Relaxed structures: RbHS

One point defect at a time was put into RbHS: H vacancy; Rb vacancy; H interstitial. The perfect cell has 36 atoms. Its lattice was held, and the atoms relaxed.

RbHS (P21/m), relaxed in PBEsol:
{"group": "P2_1/m", "cell": {"a": 4.552, "b": 5.044, "c": 6.813, "beta": 102.03}, "sites": [["H", "2e", 0.4758, 0.25, 0.0938], ["Rb", "2e", 0.2291, 0.75, 0.2631], ["S", "2e", 0.2675, 0.75, 0.7626]]}

A neutral H vacancy in RbHS (P21/m), 36-atom cell, spin-polarized, relaxed in PBEsol:
35
Lattice="0 10.0877 0 5.9506 -5.0439 -6.6833 -7.7059 5.0439 -6.6383" pbc="T T T"
Rb -1.065 6.305 -11.571
Rb -1.093 1.261 -11.531
Rb 0.709 -1.22 -8.408
Rb 0.709 3.742 -8.408
Rb -3.817 3.788 -8.399
Rb -3.817 8.822 -8.399
S 2.982 1.261 -8.27
S 2.935 6.305 -8.252
S -1.615 1.261 -8.181
S -6.156 6.305 -8.217
S -1.594 6.305 -8.248
S -6.135 11.349 -8.237
H 3.921 1.261 -7.288
H -0.614 6.305 -7.307
H 3.918 6.305 -7.314
H -5.172 11.349 -7.279
H -5.202 6.305 -7.25
H 3.436 -1.284 -6.056
H 3.436 3.806 -6.056
H -5.672 3.818 -6.023
H -1.128 3.755 -6.044
H -5.672 8.792 -6.023
H -1.128 8.854 -6.044
S 4.397 -1.252 -5.096
S -4.712 3.791 -5.062
S -0.162 3.789 -5.088
S 4.397 3.774 -5.096
S -4.712 8.819 -5.062
S -0.162 8.821 -5.088
Rb 2.05 1.261 -4.938
Rb -2.483 6.305 -4.92
Rb 2.078 6.305 -4.924
Rb -2.474 11.349 -4.92
Rb -0.672 3.78 -1.751
Rb -0.672 8.829 -1.751

A neutral Rb vacancy in RbHS (P21/m), 36-atom cell, relaxed in PBEsol:
35
Lattice="0 10.0877 0 5.9506 -5.0439 -6.6833 -7.7059 5.0439 -6.6383" pbc="T T T"
Rb -1.041 6.305 -11.66
Rb 0.735 -1.188 -8.53
Rb 0.735 3.71 -8.53
Rb -3.806 3.794 -8.432
S -6.068 6.305 -8.427
Rb -3.806 8.816 -8.432
S -1.519 6.305 -8.265
S 2.936 6.305 -8.255
S -6.138 11.349 -8.333
S 3.025 1.261 -8.213
S -1.532 1.261 -8.092
H 4.002 1.261 -7.268
H -0.538 6.305 -7.325
H 3.928 6.305 -7.326
H -5.207 11.349 -7.342
H -5.741 6.305 -7.111
H -0.67 1.261 -7.041
H 3.387 -0.972 -6.146
H 3.387 3.494 -6.146
H -1.104 3.791 -6.105
H -1.104 8.818 -6.105
H -5.746 4.264 -5.538
H -5.746 8.346 -5.538
S 4.337 -1.194 -5.198
S 4.337 3.716 -5.198
S -4.595 3.671 -5.132
S -0.166 3.803 -5.121
S -0.166 8.807 -5.121
S -4.595 8.939 -5.132
Rb 2.011 1.261 -4.951
Rb 2.159 6.305 -4.985
Rb -2.532 6.305 -4.912
Rb -2.469 11.349 -4.844
Rb -0.603 3.73 -1.734
Rb -0.603 8.88 -1.734

A neutral H interstitial in RbHS (P21/m), 36-atom cell, relaxed in PBEsol:
37
Lattice="0 10.0877 0 5.9506 -5.0439 -6.6833 -7.7059 5.0439 -6.6383" pbc="T T T"
Rb -0.97 1.339 -11.547
Rb -0.97 6.364 -11.547
Rb 0.91 -1.193 -8.461
Rb -3.621 3.851 -8.413
S -1.483 1.302 -8.214
Rb 0.752 3.85 -8.244
S -5.949 6.391 -8.151
S -1.483 6.401 -8.213
Rb -3.679 8.895 -8.221
S -5.949 11.398 -8.152
S 3.23 1.461 -7.984
S 3.229 6.242 -7.986
H -0.566 1.101 -7.224
H -4.947 6.26 -7.238
H -0.561 6.592 -7.227
H -4.949 11.532 -7.239
H 3.743 -2.981 -7.048
H 3.743 0.596 -7.047
H 3.798 2.848 -6.568
H 3.797 4.855 -6.569
H -5.573 3.855 -6.08
H -1.098 8.89 -6.084
H -1.175 3.851 -5.905
H -5.577 8.895 -5.896
H 3.066 -1.192 -5.695
S 4.206 3.852 -5.601
S 4.34 -1.193 -5.184
S -0.061 8.897 -5.197
S -4.638 3.851 -5.087
S -0.202 3.852 -4.947
S -4.645 8.895 -4.892
Rb 1.964 1.376 -4.803
Rb 1.964 6.328 -4.803
Rb -2.451 6.373 -4.829
Rb -2.451 11.417 -4.829
Rb -0.309 8.895 -1.926
Rb -0.408 3.851 -1.673
